Relaxed structures: HfZrCSe

The amount of P in strained HfZrCSe was varied, by putting it in place of one Se atom in cells of 28 and 16 atoms. In each cell the atoms and the lattice normal to the strained plane relaxed.

HfZrCSe (R3m), under -2.4% of biaxial strain in the (0001) plane, relaxed in PBEsol (GPAW):
{"group": "R3m", "cell": {"a": 3.352, "c": 19.036}, "sites": [["C", "3a", 0, 0, 0.9983], ["Hf", "3a", 0, 0, 0.2707], ["Se", "3a", 0, 0, 0.5014], ["Zr", "3a", 0, 0, 0.7296]]}

P substituting for Se in HfZrCSe (R3m), under -2.4% of biaxial strain in the (0001) plane, 14.3% P, relaxed in PBEsol (GPAW):
{"group": "R3", "cell": {"a": 8.868, "c": 18.878}, "sites": [["C", "3a", 0, 0, 0.9985], ["C", "9b", 0.0472, 0.2382, 0.6652], ["C", "9b", 0.1419, 0.7133, 0.9983], ["Hf", "3a", 0, 0, 0.2707], ["Hf", "9b", 0.0488, 0.2392, 0.9375], ["Hf", "9b", 0.1475, 0.7141, 0.2683], ["P", "3a", 0, 0, 0.501], ["Se", "9b", 0.0463, 0.2365, 0.168], ["Se", "9b", 0.1434, 0.7133, 0.5013], ["Zr", "3a", 0, 0, 0.7297], ["Zr", "9b", 0.0475, 0.2337, 0.3986], ["Zr", "9b", 0.1428, 0.7154, 0.7296]]}

P substituting for Se in HfZrCSe (R3m), under -2.4% of biaxial strain in the (0001) plane, 25% P, relaxed in PBEsol (GPAW):
{"group": "R3m", "cell": {"a": 6.703, "c": 18.784}, "sites": [["C", "3a", 0, 0, 0.0017], ["C", "9b", 0, 0.5, 0.0015], ["Hf", "3a", 0, 0, 0.7296], ["Hf", "9b", 0.1693, 0.3387, 0.0647], ["P", "3a", 0, 0, 0.499], ["Se", "9b", 0.0004, 0.5002, 0.4987], ["Zr", "3a", 0, 0, 0.2698], ["Zr", "9b", 0.0047, 0.5024, 0.2684]]}
